Relaxed structures: Ga2Al2N3P

A uniaxial stress strained Ga2Al2N3P along [010]. Positive strain is tensile. Indices refer to the conventional cell of the ordered crystal (Cm). The atoms and the rest of the lattice relaxed, so that the only stress is the imposed one.

Ga2Al2N3P (Cm), +1.2% uniaxial strain along [010], relaxed in PBE (VASP):
{"group": "Cm", "cell": {"a": 12.302, "b": 3.396, "c": 5.777, "beta": 116.53}, "sites": [["Al", "2a", 0.0198, 0.5, 0.8826], ["Al", "2a", 0.228, 0.5, 0.3999], ["Ga", "2a", 0.2521, 0, 0.9136], ["Ga", "2a", 0.4995, 0.5, 0.3081], ["N", "2a", 0.1819, 0, 0.5018], ["N", "2a", 0.1936, 0.5, 0.0336], ["N", "2a", 0.4409, 0, 0.0988], ["P", "2a", 0.4342, 0.5, 0.6116]]}

Ga2Al2N3P (Cm), +2.4% uniaxial strain along [010], relaxed in PBE (VASP):
{"group": "Cm", "cell": {"a": 12.264, "b": 3.437, "c": 5.754, "beta": 116.41}, "sites": [["Al", "2a", 0.2724, 0, 0.6006], ["Al", "2a", 0.4803, 0, 0.118], ["Ga", "2a", 0.0008, 0, 0.6923], ["Ga", "2a", 0.2479, 0.5, 0.0868], ["N", "2a", 0.0589, 0.5, 0.8995], ["N", "2a", 0.3063, 0, 0.9674], ["N", "2a", 0.318, 0.5, 0.4995], ["P", "2a", 0.0656, 0, 0.3858]]}

Ga2Al2N3P (Cm), +3.6% uniaxial strain along [010], relaxed in PBE (VASP):
{"group": "Cm", "cell": {"a": 12.226, "b": 3.477, "c": 5.732, "beta": 116.29}, "sites": [["Al", "2a", 0.2727, 0, 0.6012], ["Al", "2a", 0.4804, 0, 0.1186], ["Ga", "2a", 0.001, 0, 0.6926], ["Ga", "2a", 0.2478, 0.5, 0.0873], ["N", "2a", 0.0587, 0.5, 0.8978], ["N", "2a", 0.3061, 0, 0.9685], ["N", "2a", 0.3178, 0.5, 0.5008], ["P", "2a", 0.0654, 0, 0.3831]]}

Ga2Al2N3P (Cm), +3.6% uniaxial strain along [010], other dimensions held, relaxed in PBE (VASP):
{"group": "Cm", "cell": {"a": 12.341, "b": 3.477, "c": 5.8, "beta": 116.65}, "sites": [["Al", "2a", 0.2721, 0, 0.6008], ["Al", "2a", 0.4811, 0, 0.1185], ["Ga", "2a", 0.0004, 0, 0.692], ["Ga", "2a", 0.2482, 0.5, 0.0861], ["N", "2a", 0.0587, 0.5, 0.8994], ["N", "2a", 0.3069, 0, 0.9673], ["N", "2a", 0.3177, 0.5, 0.5003], ["P", "2a", 0.0649, 0, 0.3856]]}
